Computed properties of IrRuO3 (R3m)

IrRuO3 was derived from BiRuO3 (R3m; itself made from BiFeO3 by substitution) by replacing Bi by Ir.

How was it computed?
We optimised the atoms and lattice with plane-wave PBEsol in VASP, keeping the symmetry. For comparison we relaxed it with the machine-learned potential SevenNet-0, r2SCAN (our DFT code) and LDA (our DFT code).

Computing times, on virtual CPUs of a shared Intel Xeon (Granite Rapids) server
Method | k-points | One run
PBEsol (VASP) | 10×10×10 | not given
LDA (our DFT code) | 10×10×10 | 17 s on 1 CPU
r2SCAN (our DFT code) | 10×10×10 | 34 s on 1 CPU
SevenNet-0 | n/a | under 1 s on 1 CPU
One run is the wall time to compute the 5-atom cell from scratch, at fixed geometry with those k-points, plus any analysis of its bands, orbitals and charges, which differs between methods.

The cell's proportions changed by 28% as it relaxed. A machine-learned potential finds that this structure, once disturbed, distorts and gains at least 396 meV per atom. The density of states is a broadened average over interpolated bands, and can be 20% or more from the value at the Fermi level itself.

What does the calculation predict?
Property | Method and value
Formation energy (eV/atom) | PBEsol gives −0.016, SevenNet-0 gives −0.171, r2SCAN gives −0.111, LDA gives −0.192
Volume per atom (Å³) | PBEsol gives 12.59, SevenNet-0 gives 12.58, r2SCAN gives 12.80, LDA gives 12.18
Density of states at E_F (states/eV per atom) | PBEsol gives 0.58, r2SCAN gives 0.55, LDA gives 0.57

It has no band gap in PBEsol, and the states at the Fermi level are mainly Ru d and Ir d.

What is known of its stability?
At 0 K, SevenNet-0 finds it unstable, with imaginary vibration at the zone centre (down to 178i cm⁻¹).

Where are the atoms?
Trigonal, R3m (No. 160, hexagonal axes), with a = 5.285 Å, c = 7.807 Å
O 9b (0.3454, 0.1727, 0.073)
Ru 3a (0, 0, 0.936)
Ir 3a (0, 0, 0.573)